Trigonal Cd2SnSSe2 from first principles

Cd2SnSSe2 was modelled from Pb2SnSSe2 (P-3m1; itself made from PbSe by substitution) by replacing Pb by Cd.

r2SCAN: meta-GGA DFT (VASP), gave the structure
PBEsol: plane-wave DFT (VASP), relaxed for itself
PET-MAD-S 1.6: machine-learned potential, relaxed for itself
mBEEF: meta-GGA DFT (VASP), relaxed for itself

Computing times, on virtual CPUs of a shared Intel Xeon server
Method | k-points | One run
r2SCAN (VASP) | 11×11×4 | not given
r2SCAN (GPAW) | 11×11×4 | 2.2 min on 8 CPUs
PBEsol (VASP) | 11×11×4 | not given
SCAN (GPAW) | 11×11×4 | 3.1 min on 4 CPUs
mBEEF (VASP) | 11×11×4 | not given
HSE06 (VASP) | 10×10×4 | not given
PET-MAD-S 1.6 | n/a | under 1 s on 1 CPU
One run is the wall time to compute the 6-atom cell from scratch, at fixed geometry with those k-points, plus any analysis of its bands, orbitals and charges, which differs between methods. HSE06 (VASP) takes its exact exchange from every second k-point along each axis.

The formation energy's elemental references include the S8 molecule. mBEEF is a meta-GGA that was fitted to molecules, solids and adsorption together. The density of states is a broadened average over interpolated bands, and can be 20% or more from the value at the Fermi level itself.

The crystal is trigonal, P-3m1 (No. 164), with a = 4.053 Å, c = 9.917 Å. Its sites are S 1a (0, 0, 0); Se 2d (1/3, 2/3, 0.316); Sn 1b (0, 0, 1/2); Cd 2d (2/3, 1/3, 0.152).

Property | r2SCAN | PBEsol | PET-MAD-S 1.6 | mBEEF
Formation energy (eV/atom) | −0.573 | −0.475 | −0.588 | −0.446
Volume per atom (Å³) | 23.52 | 22.77 | 23.34 | 23.74
Bulk modulus (GPa) | n/a | n/a | 63 | n/a
Density of states at E_F (states/eV per atom) | 0.07 | 0.12 | n/a | 0.06
Highest phonon at Γ (cm⁻¹) | n/a | n/a | 218 | n/a

It has no band gap in r2SCAN, and the states at the Fermi level are mainly Se p and Sn s.

At 0 K, local-orbital AM05 in the program SIESTA finds no imaginary vibration at the zone centre.